Relaxed structures: CsAuSe

One point defect at a time was put into CsAuSe: Se vacancy; Au vacancy; Cs interstitial. The perfect cell has 24 atoms. Its lattice was held, and the atoms relaxed.

CsAuSe (Cmcm), relaxed in PBEsol (VASP):
{"group": "Cmcm", "cell": {"a": 7.139, "b": 8.613, "c": 6.9}, "sites": [["Au", "4a", 0, 0, 0], ["Cs", "4c", 0, 0.3671, 0.75], ["Se", "4c", 0, 0.1975, 0.25]]}

A neutral Se vacancy in CsAuSe (Cmcm), 24-atom cell, relaxed in PBEsol (VASP):
{"group": "Fmm2", "cell": {"a": 13.799, "b": 14.278, "c": 17.227}, "sites": [["Au", "8d", 0.0928, 0, 0.8783], ["Au", "8d", 0.1263, 0, 0.3649], ["Au", "16e", 0.1249, 0.2493, 0.6298], ["Cs", "4a", 0, 0, 0.0628], ["Cs", "4a", 0, 0, 0.541], ["Cs", "8b", 0.25, 0.25, 0.4455], ["Cs", "8c", 0, 0.2443, 0.8136], ["Cs", "8d", 0.2372, 0, 0.6963], ["Se", "4a", 0, 0, 0.2677], ["Se", "8b", 0.25, 0.25, 0.2284], ["Se", "8c", 0, 0.2495, 0.5312], ["Se", "8d", 0.2441, 0, 0.9581]]}

A neutral Au vacancy in CsAuSe (Cmcm), 24-atom cell, spin-polarized, relaxed in PBEsol (VASP):
{"group": "C2/m", "cell": {"a": 13.799, "b": 14.278, "c": 11.036, "beta": 128.7}, "sites": [["Au", "2b", 0, 0.5, 0], ["Au", "4f", 0.25, 0.25, 0.5], ["Au", "4h", 0, 0.2527, 0.5], ["Au", "4i", 0.2478, 0.5, 0.003], ["Cs", "4i", 0.1862, 0, 0.6251], ["Cs", "4i", 0.2224, 0.5, 0.6678], ["Cs", "8j", 0.0582, 0.2463, 0.8643], ["Se", "4i", 0.0248, 0.5, 0.8025], ["Se", "4i", 0.0326, 0, 0.7975], ["Se", "8j", 0.2231, 0.2501, 0.696]]}

A neutral Cs interstitial in CsAuSe (Cmcm), 24-atom cell, relaxed in PBEsol (VASP):
25
Lattice="-7.1392 0 -6.8995 7.1392 0 -6.8995 0 -8.6133 6.8995" pbc="T T T"
Au 0.461 -0.528 -10.987
Cs -2.722 -0.362 -9.723
Se 0.52 -1.57 -8.725
Cs -0.529 -5.506 -8.619
Cs 4.153 -1.274 -8.551
Au -0.323 -0.093 -6.992
Au -7.092 -0.143 -6.779
Cs -3.676 -1.083 -6.366
Au -3.139 -4.448 -6.314
Se -0.91 -7.03 -5.276
Cs 0.654 -3.127 -5.35
Se 4.305 -2.639 -5.309
Cs 2.68 -6.817 -4.424
Se -2.557 -3.432 -4.216
Au -0.068 -0.074 -3.469
Au 3.666 -3.82 -3.284
Au -3.731 -4.959 -2.785
Cs -0.5 -5.622 -1.949
Se 0.758 -1.572 -1.757
Se 3.011 -5.275 -1.447
Se -4.41 -6.431 -1.008
Au -3.492 -4.499 0.18
Cs 2.671 -7.551 1.219
Cs 0.538 -3.69 1.533
Se -0.977 -7.195 1.73
